Relaxed structures: V4W3Cr

Films of V4W3Cr with (110) faces were cut to different thicknesses. Each has the bulk's composition, and bare surfaces. The in-plane lattice was held at the bulk's, and all atoms relaxed.

V4W3Cr (P4/mmm), relaxed in r2SCAN+rVV10:
{"group": "P4/mmm", "cell": {"a": 3.023, "c": 12.077}, "sites": [["Cr", "1d", 0.5, 0.5, 0.5], ["V", "2g", 0, 0, 0.1279], ["V", "2g", 0, 0, 0.3837], ["W", "1c", 0.5, 0.5, 0], ["W", "2h", 0.5, 0.5, 0.255]]}

The (110) surface of V4W3Cr (P4/mmm), 4.3 Å film, relaxed in r2SCAN:
16
Lattice="12.1051 0 0 0 4.2861 0 0 0 15.1303" pbc="T T F"
W 3.058 0 6.546
W 9.047 0 6.546
W 0 0 6.562
V 1.533 2.143 6.575
V 4.608 2.143 6.624
V 7.497 2.143 6.624
V 10.572 2.143 6.575
Cr 6.053 0 6.722
Cr 6.053 2.143 8.408
V 4.608 0 8.507
V 7.497 0 8.507
V 1.533 0 8.555
V 10.572 0 8.555
W 0 2.143 8.568
W 3.058 2.143 8.585
W 9.047 2.143 8.585

The (110) surface of V4W3Cr (P4/mmm), 4.3 Å film, relaxed in PBEsol:
16
Lattice="12.03 0 0 0 4.2605 0 0 0 15.1303" pbc="T T F"
W 3.041 0 6.549
W 8.989 0 6.549
W 0 0 6.559
V 1.523 2.13 6.586
V 4.58 2.13 6.631
V 7.45 2.13 6.631
V 10.507 2.13 6.586
Cr 6.015 0 6.723
Cr 6.015 2.13 8.407
V 1.523 0 8.544
V 4.58 0 8.5
V 7.45 0 8.5
V 10.507 0 8.544
W 0 2.13 8.571
W 3.041 2.13 8.582
W 8.989 2.13 8.582

The (110) surface of V4W3Cr (P4/mmm), 4.3 Å film, relaxed in r2SCAN+rVV10:
16
Lattice="12.0769 0 0 0 4.2753 0 0 0 15.1303" pbc="T T F"
W 3.051 0 6.545
W 9.026 0 6.545
W 0 0 6.557
V 1.528 2.138 6.571
V 4.598 2.138 6.619
V 7.479 2.138 6.619
V 10.549 2.138 6.571
Cr 6.038 0 6.717
Cr 6.038 2.138 8.414
V 4.598 0 8.511
V 7.479 0 8.511
V 1.528 0 8.56
V 10.549 0 8.56
W 0 2.138 8.574
W 3.051 2.138 8.585
W 9.026 2.138 8.585

The (110) surface of V4W3Cr (P4/mmm), 6.4 Å film, relaxed in r2SCAN:
24
Lattice="12.1051 0 0 0 4.2861 0 0 0 17.2607" pbc="T T F"
W 0 0 6.476
W 3.071 0 6.496
W 9.034 0 6.496
V 1.54 2.143 6.509
V 10.565 2.143 6.509
V 4.635 2.143 6.577
V 7.47 2.143 6.577
Cr 6.053 0 6.663
V 1.539 0 8.63
V 4.615 0 8.63
V 7.49 0 8.63
V 10.566 0 8.63
W 0 2.143 8.63
W 3.063 2.143 8.63
Cr 6.053 2.143 8.63
W 9.042 2.143 8.63
Cr 6.053 0 10.598
V 4.635 2.143 10.683
V 7.47 2.143 10.683
W 0 0 10.784
W 3.071 0 10.764
W 9.034 0 10.764
V 1.54 2.143 10.752
V 10.565 2.143 10.752

The (110) surface of V4W3Cr (P4/mmm), 6.4 Å film, relaxed in PBEsol:
24
Lattice="12.03 0 0 0 4.2605 0 0 0 17.2607" pbc="T T F"
W 0 0 6.486
W 3.053 0 6.507
W 8.977 0 6.507
V 1.531 2.13 6.524
V 10.499 2.13 6.524
V 4.609 2.13 6.592
V 7.421 2.13 6.592
Cr 6.015 0 6.683
V 1.529 0 8.63
V 4.585 0 8.63
V 7.445 0 8.63
V 10.501 0 8.63
W 0 2.13 8.63
W 3.046 2.13 8.63
Cr 6.015 2.13 8.63
W 8.984 2.13 8.63
Cr 6.015 0 10.578
V 1.531 2.13 10.737
V 4.609 2.13 10.669
V 7.421 2.13 10.669
V 10.499 2.13 10.737
W 0 0 10.774
W 3.053 0 10.753
W 8.977 0 10.753

The (110) surface of V4W3Cr (P4/mmm), 6.4 Å film, relaxed in r2SCAN+rVV10:
24
Lattice="12.0769 0 0 0 4.2753 0 0 0 17.2607" pbc="T T F"
W 0 0 6.479
W 3.063 0 6.497
W 9.014 0 6.497
V 1.537 2.138 6.51
V 10.54 2.138 6.51
V 4.625 2.138 6.579
V 7.452 2.138 6.579
Cr 6.038 0 6.663
V 1.535 0 8.63
V 4.604 0 8.63
V 7.473 0 8.63
V 10.542 0 8.63
W 0 2.138 8.63
W 3.056 2.138 8.63
Cr 6.038 2.138 8.63
W 9.021 2.138 8.63
Cr 6.038 0 10.598
V 4.625 2.138 10.682
V 7.452 2.138 10.682
W 0 0 10.782
W 3.063 0 10.764
W 9.014 0 10.764
V 1.537 2.138 10.751
V 10.54 2.138 10.751

The (110) surface of V4W3Cr (P4/mmm), 8.5 Å film, relaxed in r2SCAN:
32
Lattice="12.1051 0 0 0 4.2861 0 0 0 19.391" pbc="T T F"
W 0 0 6.469
W 3.075 0 6.506
W 9.03 0 6.506
V 1.543 2.143 6.512
V 10.562 2.143 6.512
V 4.64 2.143 6.611
V 7.465 2.143 6.611
Cr 6.053 0 6.717
V 1.536 0 8.597
V 4.622 0 8.635
V 7.483 0 8.635
V 10.569 0 8.597
W 0 2.143 8.601
W 3.063 2.143 8.616
Cr 6.053 2.143 8.632
W 9.042 2.143 8.616
W 0 0 10.79
W 3.063 0 10.775
Cr 6.053 0 10.759
W 9.042 0 10.775
V 1.536 2.143 10.794
V 4.622 2.143 10.756
V 7.483 2.143 10.756
V 10.569 2.143 10.794
Cr 6.053 2.143 12.674
V 4.64 0 12.78
V 7.465 0 12.78
V 1.543 0 12.879
V 10.562 0 12.879
W 0 2.143 12.922
W 3.075 2.143 12.885
W 9.03 2.143 12.885

The (110) surface of V4W3Cr (P4/mmm), 8.5 Å film, relaxed in PBEsol:
32
Lattice="12.03 0 0 0 4.2605 0 0 0 19.391" pbc="T T F"
W 0 0 6.488
W 3.057 0 6.526
W 8.973 0 6.526
V 1.533 2.13 6.531
V 10.497 2.13 6.531
V 4.613 2.13 6.633
V 7.417 2.13 6.633
Cr 6.015 0 6.742
V 1.526 0 8.601
V 4.59 0 8.641
V 7.44 0 8.641
V 10.504 0 8.601
W 0 2.13 8.608
W 3.046 2.13 8.624
Cr 6.015 2.13 8.638
W 8.984 2.13 8.624
W 0 0 10.783
W 3.046 0 10.767
Cr 6.015 0 10.753
W 8.984 0 10.767
V 1.526 2.13 10.79
V 4.59 2.13 10.75
V 7.44 2.13 10.75
V 10.504 2.13 10.79
Cr 6.015 2.13 12.649
V 4.613 0 12.758
V 7.417 0 12.758
V 1.533 0 12.86
V 10.497 0 12.86
W 0 2.13 12.903
W 3.057 2.13 12.865
W 8.973 2.13 12.865

The (110) surface of V4W3Cr (P4/mmm), 8.5 Å film, relaxed in r2SCAN+rVV10:
32
Lattice="12.0769 0 0 0 4.2753 0 0 0 19.391" pbc="T T F"
W 0 0 6.473
W 3.068 0 6.508
W 9.009 0 6.508
V 1.54 2.138 6.513
V 10.537 2.138 6.513
V 4.629 2.138 6.613
V 7.448 2.138 6.613
Cr 6.038 0 6.716
V 1.532 0 8.599
V 4.611 0 8.638
V 7.466 0 8.638
V 10.545 0 8.599
W 0 2.138 8.603
W 3.056 2.138 8.618
Cr 6.038 2.138 8.636
W 9.021 2.138 8.618
W 0 0 10.788
W 3.056 0 10.773
Cr 6.038 0 10.755
W 9.021 0 10.773
V 1.532 2.138 10.792
V 4.611 2.138 10.753
V 7.466 2.138 10.753
V 10.545 2.138 10.792
Cr 6.038 2.138 12.675
V 4.629 0 12.778
V 7.448 0 12.778
V 1.54 0 12.878
V 10.537 0 12.878
W 0 2.138 12.918
W 3.068 2.138 12.883
W 9.009 2.138 12.883

The (110) surface of V4W3Cr (P4/mmm), 10.7 Å film, relaxed in r2SCAN:
40
Lattice="12.1051 0 0 0 4.2861 0 0 0 21.5213" pbc="T T F"
W 0 0 6.45
W 3.079 0 6.499
W 9.026 0 6.499
V 1.547 2.143 6.494
V 10.558 2.143 6.494
V 4.642 2.143 6.614
V 7.463 2.143 6.614
Cr 6.053 0 6.713
V 1.537 0 8.583
V 4.623 0 8.648
V 7.482 0 8.648
V 10.568 0 8.583
W 0 2.143 8.581
W 3.066 2.143 8.609
Cr 6.053 2.143 8.649
W 9.039 2.143 8.609
W 0 0 10.761
W 3.065 0 10.761
Cr 6.053 0 10.761
W 9.04 0 10.761
V 1.536 2.143 10.761
V 4.635 2.143 10.761
V 7.47 2.143 10.761
V 10.569 2.143 10.761
V 1.537 0 12.938
V 4.623 0 12.873
V 7.482 0 12.873
V 10.568 0 12.938
W 0 2.143 12.941
W 3.066 2.143 12.913
Cr 6.053 2.143 12.872
W 9.039 2.143 12.913
Cr 6.053 0 14.808
V 4.642 2.143 14.907
V 7.463 2.143 14.907
W 3.079 0 15.023
W 9.026 0 15.023
V 1.547 2.143 15.027
V 10.558 2.143 15.027
W 0 0 15.072

The (110) surface of V4W3Cr (P4/mmm), 10.7 Å film, relaxed in PBEsol:
40
Lattice="12.03 0 0 0 4.2605 0 0 0 21.5213" pbc="T T F"
W 0 0 6.473
W 3.06 0 6.524
W 8.97 0 6.524
V 1.537 2.13 6.517
V 10.493 2.13 6.517
V 4.613 2.13 6.642
V 7.417 2.13 6.642
Cr 6.015 0 6.746
V 1.527 0 8.595
V 10.503 0 8.595
W 0 2.13 8.592
W 3.048 2.13 8.623
W 8.982 2.13 8.623
V 4.592 0 8.661
V 7.438 0 8.661
Cr 6.015 2.13 8.665
W 0 0 10.761
W 3.049 0 10.761
Cr 6.015 0 10.761
W 8.981 0 10.761
V 1.526 2.13 10.761
V 4.603 2.13 10.761
V 7.427 2.13 10.761
V 10.504 2.13 10.761
V 1.527 0 12.926
V 4.592 0 12.86
V 7.438 0 12.86
V 10.503 0 12.926
W 0 2.13 12.929
W 3.048 2.13 12.899
Cr 6.015 2.13 12.856
W 8.982 2.13 12.899
Cr 6.015 0 14.775
V 4.613 2.13 14.88
V 7.417 2.13 14.88
W 0 0 15.049
W 3.06 0 14.997
W 8.97 0 14.997
V 1.537 2.13 15.005
V 10.493 2.13 15.005

The (110) surface of V4W3Cr (P4/mmm), 10.7 Å film, relaxed in r2SCAN+rVV10:
40
Lattice="12.0769 0 0 0 4.2753 0 0 0 21.5213" pbc="T T F"
W 0 0 6.455
W 3.072 0 6.502
W 9.005 0 6.502
V 1.544 2.138 6.497
V 10.533 2.138 6.497
V 4.631 2.138 6.618
V 7.446 2.138 6.618
Cr 6.038 0 6.714
V 1.533 0 8.588
V 10.543 0 8.588
W 0 2.138 8.585
W 3.058 2.138 8.613
W 9.019 2.138 8.613
V 4.613 0 8.653
V 7.464 0 8.653
Cr 6.038 2.138 8.655
W 0 0 10.761
W 3.058 0 10.761
Cr 6.038 0 10.761
W 9.019 0 10.761
V 1.533 2.138 10.761
V 4.624 2.138 10.761
V 7.453 2.138 10.761
V 10.544 2.138 10.761
V 1.533 0 12.934
V 4.613 0 12.868
V 7.464 0 12.868
V 10.543 0 12.934
W 0 2.138 12.936
W 3.058 2.138 12.908
Cr 6.038 2.138 12.866
W 9.019 2.138 12.908
Cr 6.038 0 14.807
V 4.631 2.138 14.904
V 7.446 2.138 14.904
W 3.072 0 15.019
W 9.005 0 15.019
V 1.544 2.138 15.024
V 10.533 2.138 15.024
W 0 0 15.067
